Relaxed structures from a DFT study of Be on Sn's site in SnO (P4/nmm)

They can include metastable forms and reference structures, such as a clean host or a free molecule. Learned potentials proposed many of the starting structures, and made any amorphous part.

A periodic cell (BeO24Sn23, charge +2), relaxed in r2SCAN+rVV10:
48
Lattice="7.5891 -3.7946 4.7668 3.7946 7.5891 -4.7668 -3.7946 7.5891 4.7668" pbc="T T T"
Sn 2.962 2.978 -1.211
Sn 2.901 10.314 -1.156
Sn 6.614 6.601 -1.095
Sn 2.925 6.688 -1.115
O 4.663 2.682 0.043
O 0.853 2.974 -0.004
O 6.599 4.644 0.039
O 2.892 4.745 -0.005
O 0.988 6.642 -0.016
O 8.542 6.556 0.04
O 6.686 8.513 0.037
O 0.997 10.403 -0.002
O 4.783 6.63 0.118
O 2.904 8.515 0.107
O 4.781 10.412 0.054
Be 0.657 0.591 0.291
O 1.706 1.766 0.295
Sn 1.026 12.354 1.115
Sn 4.757 4.723 1.22
Sn 8.578 4.668 1.176
Sn 0.982 4.842 1.195
Sn 0.967 8.547 1.174
Sn 4.806 8.535 1.226
Sn 4.911 0.934 1.312
Sn -0.925 6.483 3.53
Sn 6.565 10.361 3.505
Sn 6.538 -0.982 3.616
Sn 2.845 2.829 3.622
Sn 6.654 2.835 3.632
Sn 6.715 6.608 3.593
Sn 2.88 6.699 3.649
Sn 2.829 10.379 3.652
O 6.755 -2.918 4.742
O -0.915 4.684 4.658
O 4.837 6.684 4.742
O 6.774 8.583 4.713
O 4.784 10.403 4.713
O 6.677 0.918 4.774
O 4.741 2.855 4.782
O 6.663 4.721 4.755
O 2.805 4.838 4.762
O -2.638 6.75 4.81
O 0.799 6.803 4.788
O 2.909 8.516 4.928
Sn 4.763 0.942 5.927
Sn 0.945 4.741 5.901
Sn 4.767 4.772 5.896
Sn 4.872 8.535 5.926

A periodic cell (BeO24Sn23), relaxed in r2SCAN+rVV10:
48
Lattice="7.5891 -3.7946 4.7668 3.7946 7.5891 -4.7668 -3.7946 7.5891 4.7668" pbc="T T T"
Sn 2.901 2.858 -1.196
Sn 2.794 6.662 -1.106
Sn 6.575 6.729 -1.138
Sn 2.756 10.43 -1.126
O 0.987 2.498 -0.058
O 6.593 4.798 -0.073
O 4.76 2.846 0.022
O 8.423 2.812 0.029
O 2.811 4.689 -0.009
O 10.183 4.759 -0.028
O 8.436 6.737 -0.002
O 2.765 8.555 0.042
O 4.653 10.471 0.008
O 2.747 12.383 -0.02
O 0.938 6.588 0.089
O 4.674 6.667 0.056
O 6.563 8.6 0.112
O 0.902 10.484 0.1
Be 1.343 0.943 0.156
Sn 4.747 4.744 1.146
Sn 8.457 4.777 1.145
Sn 4.741 0.917 1.159
Sn 0.956 4.625 1.172
Sn 0.899 8.536 1.192
Sn 4.673 8.58 1.214
Sn 0.924 12.463 1.177
Sn 6.614 -1.039 3.643
Sn 2.808 2.807 3.632
Sn 6.684 2.777 3.621
Sn -0.91 6.608 3.554
Sn 2.845 6.61 3.611
Sn 6.664 6.692 3.635
Sn 2.82 10.424 3.608
Sn 6.595 10.547 3.656
O 4.784 2.785 4.731
O 6.665 4.73 4.705
O 0.952 6.58 4.749
O -2.836 6.988 4.706
O -0.866 8.519 4.681
O 6.721 0.829 4.789
O 2.865 4.689 4.775
O 4.769 6.653 4.756
O 2.81 8.483 4.752
O 6.677 8.662 4.787
Sn 4.735 0.95 5.948
Sn 0.917 4.744 5.928
Sn 4.778 4.72 5.872
Sn 4.716 8.547 5.926

A periodic cell (BeO50Sn49), relaxed in r2SCAN+rVV10:
100
Lattice="0 -11.3837 4.7668 -7.5891 3.7946 9.5336 -11.3837 3.7946 -4.7668" pbc="T T T"
Sn -12.327 2.866 -1.15
Sn -12.269 -0.982 -1.123
Sn -8.586 -0.951 -1.127
Sn -8.544 2.884 -1.134
O -10.417 -5.097 -0.046
O -12.245 -2.935 0.012
O -8.619 -2.913 -0.032
O -4.772 -2.868 0.048
O -6.699 -0.987 0.001
O -2.905 -1.02 0.001
O -4.775 0.933 -0.043
O -12.306 0.96 -0.021
O -8.551 0.977 -0.009
O -14.225 2.832 -0.004
O -10.437 2.873 0.018
O -10.424 -0.961 0.105
Be -10.039 -6.642 0.17
Sn -6.634 -6.623 1.133
Sn -6.666 -2.874 1.149
Sn -14.2 0.933 1.142
Sn -6.651 0.949 1.135
Sn -2.885 0.938 1.135
Sn -14.251 4.736 1.15
Sn -10.431 -2.952 1.175
Sn -2.832 -2.829 1.162
Sn -10.437 0.972 1.176
Sn -0.96 -8.62 3.631
Sn -4.756 -8.509 3.62
Sn -12.333 -4.769 3.622
Sn -8.567 -4.764 3.627
Sn -4.744 -4.741 3.617
Sn -4.744 -0.972 3.615
Sn -12.333 -0.94 3.609
Sn -8.551 -0.948 3.613
Sn -16.168 2.858 3.641
Sn -12.345 2.86 3.612
Sn -8.539 2.85 3.606
O -1.207 -10.433 4.671
O -2.783 -4.779 4.739
O -6.674 -4.727 4.746
O -12.335 -2.854 4.745
O -8.57 -2.852 4.748
O -4.747 0.933 4.734
O -10.435 2.842 4.745
O -18.007 6.993 4.724
O -6.644 -8.517 4.783
O -2.917 -8.472 4.78
O -12.349 -6.642 4.809
O -8.546 -6.633 4.822
O -4.772 -6.588 4.784
O -14.235 -4.751 4.755
O -10.452 -4.756 4.806
O -4.725 -2.877 4.795
O -6.648 -0.971 4.757
O -14.223 -0.941 4.754
O -10.45 -0.934 4.767
O -16.138 0.947 4.762
O -8.531 0.948 4.761
O -12.357 0.972 4.76
O -6.635 2.849 4.755
O -14.273 2.887 4.767
O -12.326 4.741 4.772
O -16.186 4.822 4.753
Sn -6.647 -6.614 5.939
Sn -2.844 -6.645 5.917
Sn -6.661 -2.855 5.91
Sn -14.231 -2.845 5.898
Sn -10.45 -2.838 5.918
Sn -14.243 0.959 5.907
Sn -10.437 0.965 5.912
Sn -6.64 0.952 5.907
Sn -14.223 4.769 5.915
Sn -18.01 4.858 5.945
Sn -10.45 -6.639 5.965
Sn -16.081 -4.75 8.333
Sn -16.096 -0.938 8.321
Sn -4.745 -8.538 8.363
Sn -12.303 -4.732 8.386
Sn -8.543 -4.734 8.381
Sn -4.746 -4.735 8.367
Sn -12.316 -0.922 8.377
Sn -8.482 -0.897 8.413
Sn -12.351 2.81 8.387
Sn -8.541 2.93 8.396
O -8.545 -6.64 9.527
O -4.736 -6.632 9.514
O -14.195 -4.744 9.517
O -6.645 -4.746 9.514
O -16.05 -2.851 9.464
O -12.306 -2.809 9.522
O -8.525 -2.832 9.528
O -14.232 -0.937 9.502
O -10.384 -0.888 9.514
O -10.431 -4.729 9.558
O -6.63 -0.922 9.629
O -8.443 1.046 9.552
Sn -10.432 -6.648 10.69
Sn -6.641 -6.636 10.664
Sn -6.645 -2.859 10.708
Sn -10.412 -2.816 10.684

A periodic cell (BeO24Sn23), relaxed in r2SCAN+rVV10:
48
Lattice="7.5891 -3.7946 4.7668 3.7946 7.5891 -4.7668 -3.7946 7.5891 4.7668" pbc="T T T"
Sn 2.824 2.813 -1.155
Sn 2.81 6.646 -1.103
Sn 6.586 6.622 -1.101
Sn 2.811 10.403 -1.102
O 2.698 0.929 -0.018
O 0.935 2.661 -0.04
O 4.69 2.818 0.022
O 8.532 2.873 0.001
O 2.799 4.705 -0.013
O 8.522 6.6 -0.003
O 2.809 12.338 -0.002
O 6.6 4.736 0.055
O 0.931 6.613 0.062
O 4.688 6.623 0.075
O 2.813 8.53 0.078
O 6.61 8.504 0.077
O 0.926 10.439 0.061
O 4.711 10.42 0.062
Be 0.94 0.93 0.164
Sn 4.635 0.939 1.163
Sn 0.935 4.62 1.152
Sn 4.703 4.718 1.186
Sn 8.608 4.734 1.169
Sn 0.917 8.528 1.211
Sn 4.714 8.528 1.228
Sn 0.928 12.434 1.156
Sn 6.624 -0.989 3.615
Sn 2.8 2.795 3.639
Sn 6.648 2.815 3.649
Sn -0.964 6.64 3.611
Sn 2.825 6.656 3.649
Sn 6.622 10.446 3.61
Sn 6.648 6.633 3.653
Sn 2.807 10.433 3.66
O -2.861 6.788 4.723
O 6.756 -2.865 4.758
O 6.655 0.89 4.77
O 4.724 2.804 4.768
O 2.825 4.719 4.762
O 6.624 4.722 4.786
O 4.74 6.644 4.791
O 0.919 6.652 4.778
O 2.829 8.547 4.813
O 6.646 8.569 4.759
Sn 4.739 0.916 5.934
Sn 0.923 4.743 5.932
Sn 4.724 4.723 5.911
Sn 4.731 8.551 5.932

A periodic cell (BeO24Sn23), relaxed in HSE06:
48
Lattice="7.5891 -3.7946 4.7668 3.7946 7.5891 -4.7668 -3.7946 7.5891 4.7668" pbc="T T T"
Sn 2.904 2.862 -1.176
Sn 2.779 6.657 -1.096
Sn 6.576 6.716 -1.12
Sn 2.743 10.451 -1.104
O 0.995 2.485 -0.071
O 6.589 4.795 -0.066
O 8.416 2.806 0.03
O 4.764 2.853 0.024
O 2.805 4.686 -0.005
O 10.149 4.758 -0.04
O 4.663 6.663 0.048
O 8.431 6.742 0
O 2.761 8.56 0.029
O 4.649 10.478 -0.001
O 2.738 12.397 -0.01
Be 1.367 0.944 0.138
O 0.938 6.593 0.093
O 6.555 8.606 0.101
O 0.895 10.479 0.107
Sn 4.749 0.918 1.138
Sn 4.744 4.747 1.137
Sn 8.445 4.771 1.137
Sn 0.954 4.637 1.161
Sn 0.894 8.537 1.178
Sn 4.671 8.578 1.193
Sn 0.919 12.452 1.169
Sn 6.687 2.777 3.636
Sn -0.917 6.606 3.57
Sn 2.852 6.607 3.632
Sn 2.818 10.425 3.622
Sn 6.621 -1.042 3.656
Sn 2.823 2.824 3.654
Sn 6.669 6.685 3.65
Sn 6.6 10.546 3.666
O 4.795 2.78 4.738
O 6.661 4.725 4.707
O 0.954 6.573 4.742
O -2.837 7.003 4.694
O -0.852 8.519 4.671
O 2.809 8.477 4.748
O 6.733 0.824 4.788
O 2.879 4.692 4.791
O 4.78 6.649 4.762
O 6.684 8.664 4.789
Sn 4.733 0.949 5.929
Sn 0.922 4.742 5.914
Sn 4.787 4.716 5.873
Sn 4.713 8.546 5.908

A periodic cell (BeO24Sn23, charge +2), relaxed in HSE06:
48
Lattice="7.5891 -3.7946 4.7668 3.7946 7.5891 -4.7668 -3.7946 7.5891 4.7668" pbc="T T T"
Sn 2.975 2.966 -1.19
Sn 6.627 6.594 -1.087
Sn 2.916 6.677 -1.116
Sn 2.89 10.332 -1.146
O 4.663 2.661 0.043
O 0.858 2.95 0.005
O 2.9 4.731 -0.017
O 8.546 6.54 0.049
O 0.993 6.634 -0.018
O 0.989 10.404 0.001
O 4.785 10.414 0.036
O 6.588 4.636 0.054
O 4.779 6.628 0.102
O 2.903 8.515 0.075
Be 0.651 0.586 0.286
O 1.653 1.791 0.317
Sn 1.014 12.361 1.095
Sn 4.751 4.741 1.215
Sn 8.571 4.662 1.169
Sn 0.973 4.838 1.177
Sn 0.98 8.542 1.163
Sn 4.799 8.536 1.188
Sn 4.927 0.929 1.302
Sn 6.552 10.372 3.513
Sn 6.54 -0.988 3.64
Sn 2.86 2.834 3.635
Sn 6.653 2.837 3.647
Sn -0.916 6.495 3.559
Sn 6.718 6.601 3.609
Sn 2.896 6.697 3.653
Sn 2.831 10.386 3.662
O 6.756 -2.933 4.737
O -0.917 4.692 4.663
O 4.846 6.686 4.747
O 6.771 8.596 4.703
O 4.777 10.407 4.709
O 2.892 0.916 4.783
O 6.668 0.927 4.777
O 4.741 2.864 4.79
O 6.669 4.717 4.766
O 2.806 4.858 4.769
O -2.62 6.76 4.818
O 0.792 6.82 4.797
O 2.918 8.512 4.926
Sn 4.755 0.95 5.91
Sn 0.955 4.729 5.885
Sn 4.775 4.772 5.902
Sn 4.874 8.533 5.918

A periodic cell (BeO24Sn23), relaxed in DD-RSH-CAM:
48
Lattice="7.5891 -3.7946 4.7668 3.7946 7.5891 -4.7668 -3.7946 7.5891 4.7668" pbc="T T T"
Sn 2.895 2.866 -1.157
Sn 2.794 6.666 -1.081
Sn 6.581 6.735 -1.109
Sn 2.748 10.447 -1.095
O 1.008 2.433 -0.091
O 6.595 4.804 -0.084
O 10.082 4.762 -0.069
O 8.395 2.79 0.043
O 4.768 2.859 0.027
O 2.799 4.686 -0.004
O 2.768 8.563 0.026
O 4.639 10.495 0
O 2.711 12.389 -0.007
Be 1.43 0.941 0.119
O 0.946 6.602 0.09
O 4.665 6.663 0.053
O 6.534 8.624 0.106
O 0.894 10.467 0.109
Sn 4.75 0.911 1.122
Sn 4.748 4.75 1.109
Sn 8.419 4.777 1.112
Sn 0.962 4.699 1.169
Sn 0.898 8.535 1.158
Sn 4.665 8.586 1.18
Sn 0.92 12.391 1.178
Sn -0.928 6.588 3.586
Sn 2.82 10.417 3.643
Sn 6.647 -1.042 3.683
Sn 2.817 2.821 3.661
Sn 6.68 2.77 3.652
Sn 2.842 6.603 3.652
Sn 6.661 6.687 3.669
Sn 6.626 10.553 3.694
O 4.794 2.766 4.728
O 6.659 4.721 4.701
O 0.95 6.547 4.747
O -2.826 7.051 4.673
O -0.816 8.509 4.656
O 4.617 -0.816 4.77
O 6.758 0.817 4.809
O 2.883 4.682 4.785
O 4.782 6.659 4.758
O 2.791 8.463 4.751
O 6.704 8.677 4.807
Sn 4.786 4.716 5.848
Sn 4.717 0.951 5.924
Sn 0.925 4.736 5.906
Sn 4.71 8.55 5.892

A periodic cell (BeO24Sn23, charge +2), relaxed in DD-RSH-CAM:
48
Lattice="7.5891 -3.7946 4.7668 3.7946 7.5891 -4.7668 -3.7946 7.5891 4.7668" pbc="T T T"
Sn 2.984 2.966 -1.165
Sn 6.631 6.599 -1.067
Sn 2.909 6.672 -1.099
Sn 2.88 10.339 -1.125
O 4.68 2.67 0.044
O 0.843 2.952 -0.003
O 2.899 4.727 -0.01
O 8.552 6.546 0.049
O 0.995 6.631 -0.008
O 6.685 8.507 0.026
O 0.985 10.407 0.008
O 4.779 10.412 0.033
O 6.595 4.649 0.056
O 4.777 6.63 0.096
O 2.898 8.514 0.067
Be 0.641 0.588 0.266
O 1.625 1.8 0.292
Sn 1.004 12.372 1.086
Sn 4.759 4.749 1.201
Sn 8.578 4.67 1.157
Sn 0.966 4.833 1.161
Sn 0.983 8.544 1.152
Sn 4.791 8.536 1.172
Sn 4.951 0.924 1.282
Sn 6.541 10.37 3.528
Sn -0.911 6.49 3.586
Sn 6.718 6.598 3.629
Sn 6.54 -0.985 3.653
Sn 2.86 2.828 3.652
Sn 6.66 2.838 3.664
Sn 2.901 6.681 3.666
Sn 2.835 10.398 3.676
O 6.753 -2.933 4.723
O -0.926 4.696 4.677
O 4.845 6.678 4.749
O 6.761 8.594 4.705
O 4.775 10.411 4.716
O 6.666 0.932 4.775
O 4.747 2.86 4.781
O 6.674 4.715 4.769
O 2.812 4.842 4.768
O -2.633 6.766 4.807
O 0.812 6.802 4.803
O 2.925 8.51 4.908
Sn 4.76 0.956 5.893
Sn 0.964 4.722 5.872
Sn 4.778 4.763 5.884
Sn 4.868 8.528 5.901
